Computed properties of BaHfInSn2 (Cmmm)

BaHfInSn2 was built from BaHfInGe2 (Cmmm; itself made from Ce2InGe2 by substitution) by replacing Ge by Sn.

Method
The geometry is from PBE (VASP, 500 eV cutoff) under symmetry constraints. Values from the machine-learned potential PET-OMAD-S follow a separate relaxation.

Computing times, on virtual CPUs of a shared server
Method | k-points | One run
PBE (VASP) | 4×4×9 | 3.9 min on 4 CPUs
PET-OMAD-S | n/a | under 1 s on 1 CPU
One run is the wall time to compute the 10-atom cell from scratch, at fixed geometry with those k-points, plus any analysis of its bands, orbitals and charges, which differs between methods.

The cell's proportions changed by 23% as it relaxed. A machine-learned potential finds that this structure, once disturbed, distorts and gains at least 54 meV per atom. The density of states is a broadened average over interpolated bands, and can be 20% or more from the value at the Fermi level itself.

Structure
The crystal is orthorhombic (Cmmm). Its primitive cell in POSCAR format:
BaHfInSn2
1.0
5.3943 -6.246 0
5.3943 6.246 0
0 0 4.521
Sn In Ba Hf
4 2 2 2
Direct
0.1875 0.1875 0
0.8125 0.8125 0
0.6252 0.3748 0
0.3748 0.6252 0
0 0.5 0
0.5 0 0
0.1602 0.8398 0.5
0.8398 0.1602 0.5
0.3623 0.3623 0.5
0.6377 0.6377 0.5

Stability
At 0 K, PET-OMAD-S finds it unstable, with imaginary vibration at the zone centre (down to 26i cm⁻¹).

Properties
Method | Formation energy (eV/atom) | Volume per atom (Å³) | Density of states at E_F (states/eV per atom)
PBE | −0.230 | 30.46 | 0.66
PET-OMAD-S | −0.290 | 28.34 | n/a

It has no band gap in PBE, and the states at the Fermi level are mainly Hf d and Sn p.